Computed properties of GePS (C2/m)

GePS was derived from GeSbS (C2/m) by replacing Sb by P.

Method
VASP relaxed the cell in r2SCAN+rVV10, with PBE PAW potentials (P, S, Ge_d), a 500 eV cutoff, Gaussian smearing of 0.1 eV.

Computing times, on virtual CPUs of a shared AMD EPYC server
Method | k-points | One run
r2SCAN+rVV10 (VASP) | 11×6×11 | 3.5 min on 8 CPUs
r2SCAN (VASP) | 11×6×11 | 10 min on 1 CPU
SCAN+rVV10 (VASP) | 11×6×11 | 6.2 min on 4 CPUs
One run is the wall time to compute the 6-atom cell from scratch, at fixed geometry with those k-points, plus any analysis of its bands, orbitals and charges, which differs between methods.

A machine-learned potential finds that this structure, once disturbed, distorts and gains at least 187 meV per atom. The formation energy's elemental references include orthorhombic P and the S8 molecule. The density of states is a broadened average over interpolated bands, and can be 20% or more from the value at the Fermi level itself.

Structure
The crystal is monoclinic, C2/m (No. 12), with a = 13.983 Å, b = 3.199 Å, c = 6.708 Å, β = 116.3°. Its sites are S 4i (0.6345, 0, 0.248); Ge 4i (0.0673, 0, 0.374); P 4i (0.1195, 0, 0.758).

Stability
In r2SCAN+rVV10 it is unstable against its elements.

Properties
Method | Formation energy (eV/atom) | Volume per atom (Å³) | Density of states at E_F (states/eV per atom)
r2SCAN+rVV10 | 0.030 | 22.41 | 0.29

It has no band gap in r2SCAN+rVV10, and the states at the Fermi level are mainly P p and S p.